Computed properties of Pb8SSe5Te2 (Pm)

Pb8SSe5Te2 was modelled from Ge8SSe5Te2 (Pm; itself made from GeSe by substitution) by replacing Ge by Pb.

Method
VASP relaxed the cell in rev-vdW-DF2, with PBE PAW potentials (S, Se, Te, Pb_d), a 500 eV cutoff, Gaussian smearing of 0.1 eV. That geometry also served for r2SCAN (GPAW) and LDA (GPAW).

Computing times, on virtual CPUs of a shared server
Method | k-points | One run
rev-vdW-DF2 (VASP) | 5×6×1 | not given
LDA (GPAW) | 5×6×1 | 3 min on 8 CPUs
r2SCAN (GPAW) | 5×6×1 | 24 min on 8 CPUs
One run is the wall time to compute the 16-atom cell from scratch, at fixed geometry with those k-points, plus any analysis of its bands, orbitals and charges, which differs between methods.

An atom moved by 1.2 Å as the cell relaxed, so its bonds may not be those that it was built with. Spin-orbit coupling is left out of the properties listed below, though the crystal holds Pb and Te. The formation energy's elemental references include the S8 molecule.

Structure
The crystal is monoclinic (Pm). Its primitive cell in fractional coordinates:
a, b, c = 4.423, 4.407, 25.037 Å; α, β, γ = 90°, 89.83°, 90°
S 0.2753 0.5 0.4361
Pb 0.2447 0.5 0.0674
Pb 0.7118 0 0.4324
Pb 0.7411 0 0.1869
Pb 0.2388 0.5 0.3131
Pb 0.2593 0.5 0.553
Pb 0.7528 0 0.9365
Pb 0.7453 0 0.6905
Pb 0.2489 0.5 0.807
Se 0.751 0 0.0662
Se 0.7514 0 0.3132
Se 0.2516 0.5 0.1922
Se 0.7547 0 0.8144
Se 0.2564 0.5 0.6871
Te 0.2543 0.5 0.9405
Te 0.7627 0 0.5635

Properties
Property | Method and value
Band gap (eV) | rev-vdW-DF2 gives 0.28, r2SCAN gives 0.45, LDA gives 0.19
Formation energy (eV/atom) | rev-vdW-DF2 gives −0.512
Volume per atom (Å³) | rev-vdW-DF2 gives 30.50
Harmonic-mean electron mass (m_e) | r2SCAN gives 0.220

The rev-vdW-DF2 gap is so narrow that the bands may be crossed or inverted.